Magnetic moments of Sc3Ni6Bi2Sb3 (Pmmn)

The starting structure is that of Pr3Pd6Sb5 (Pmmn), with Pd replaced by Ni, Pr replaced by Sc, and the Sb on one of its sites replaced by Bi.

Method
VASP relaxed the atoms and the lattice in PBE, with PBE PAW potentials (Sc_sv, Ni_pv, Sb, Bi), a 520 eV cutoff, Gaussian smearing of 0.1 eV and 7×2×3 k-points along the computed cell's own vectors. The spins are collinear and spin–orbit coupling is left out, so no moment has an orbital part. An atom's moment is the part within a sphere round it, so the atoms' moments needn't add up to the cell's.

Computing times, on virtual CPUs of a shared Intel Xeon server
Method | k-points | Work | Runs | Total CPU time
PBE (VASP) | 7×2×3 | 1 cell of 28 atoms, relaxed | 11 | 17 h
A total includes any relaxation, mostly from another method's geometry, and further runs for band edges, spin states, other properties or references, whose cells and meshes can differ.

The PBE formation energy is against the pure elements, each relaxed by the same method, and has no fitted corrections. In a test on known compounds, such values lay typically 0.05 eV per atom from measured enthalpies, and over 0.18 in one case of ten. It doesn't show whether the crystal is stable against other compounds.

Structure
The crystal is orthorhombic (Pmmn). Its 28-atom cell in extended XYZ format, in Å:
28
Lattice="4.1166 0 0 0 12.3765 0 0 0 9.9826" pbc="T T T"
Sc 2.058 0 2.562
Sc 0 6.188 7.42
Sc 2.058 3.923 2.717
Sc 0 2.266 7.265
Sc 2.058 8.454 2.717
Sc 0 10.111 7.265
Ni 2.058 1.901 5.193
Ni 0 4.287 4.79
Ni 2.058 10.475 5.193
Ni 0 8.09 4.79
Ni 0 0 5.33
Ni 2.058 6.188 4.653
Ni 2.058 4.196 8.652
Ni 0 1.992 1.33
Ni 2.058 8.181 8.652
Ni 0 10.384 1.33
Ni 0 0 9.742
Ni 2.058 6.188 0.24
Sb 2.058 4.227 6.237
Sb 0 1.961 3.745
Sb 2.058 8.149 6.237
Sb 0 10.415 3.745
Sb 2.058 0 6.849
Sb 0 6.188 3.133
Bi 2.058 1.73 9.722
Bi 0 4.459 0.261
Bi 2.058 10.647 9.722
Bi 0 7.918 0.261

Spin moments in μB, in the same order of atoms:
PBE: 0.00 0.00 0.00 0.00 0.00 0.00 0.00 0.00 0.00 0.00 0.00 0.00 0.00 0.00 0.00 0.00 0.00 0.00 0.00 0.00 0.00 0.00 0.00 0.00 0.00 0.00 0.00 0.00

Results
Property | Method and value
Net spin moment of the 28-atom cell | PBE gives 0.00 μB
Formation energy | PBE gives −0.401 eV/atom
Volume | PBE gives 18.16 Å³ per atom

In PBE the state given has no atom with a moment of 0.1 μB or more, and no gap or one of under 0.1 eV. Its spins started with sizes of 1.5 μB on Ni. The crystal was first relaxed from a start with parallel spins, and two other patterns of signs were then tried at that geometry. Both ended with much the same moments as the first. An order that wasn't tried may lie lower. The relaxation kept the symmetry of the atoms and their starting spins. Any distortions of under 0.02 Å were then averaged out.